Relaxed structures: VTe2

In a sheet of VTe2, every V atom was replaced by Ti or Hf. Each began in the structure of VTe2, and the atoms and the in-plane lattice relaxed within its symmetry.

A sheet of TiTe2, relaxed in LDA (Quantum ESPRESSO):
3
Lattice="3.6327 0 0 -1.8164 3.146 0 0 0 16.5407" pbc="T T F"
Te 1.816 1.049 6.533
Ti 0 0 8.27
Te 0 2.097 10.008

A sheet of TiTe2, relaxed in r2SCAN (GPAW):
3
Lattice="3.7833 0 0 -1.8916 3.2764 0 0 0 16.5407" pbc="T T F"
Te 1.892 1.092 6.562
Ti 0 0 8.27
Te 0 2.184 9.978

A sheet of HfTe2, relaxed in PBEsol (VASP):
3
Lattice="3.8755 0 0 -1.9378 3.3563 0 0 0 16.678" pbc="T T F"
Te 1.938 1.119 6.556
Hf 0 0 8.339
Te 0 2.238 10.122

A sheet of HfTe2, held on the lattice of VTe2, relaxed in PBEsol (VASP):
3
Lattice="3.5014 0 0 -1.7507 3.0323 0 0 0 16.4059" pbc="T T F"
Te 1.751 1.011 6.231
Hf 0 0 8.203
Te 0 2.022 10.175

A sheet of HfTe2, held on the lattice of VTe2, relaxed in LDA (Quantum ESPRESSO):
3
Lattice="3.4705 0 0 -1.7352 3.0055 0 0 0 16.4059" pbc="T T F"
Te 1.735 1.002 6.235
Hf 0 0 8.203
Te 0 2.004 10.171
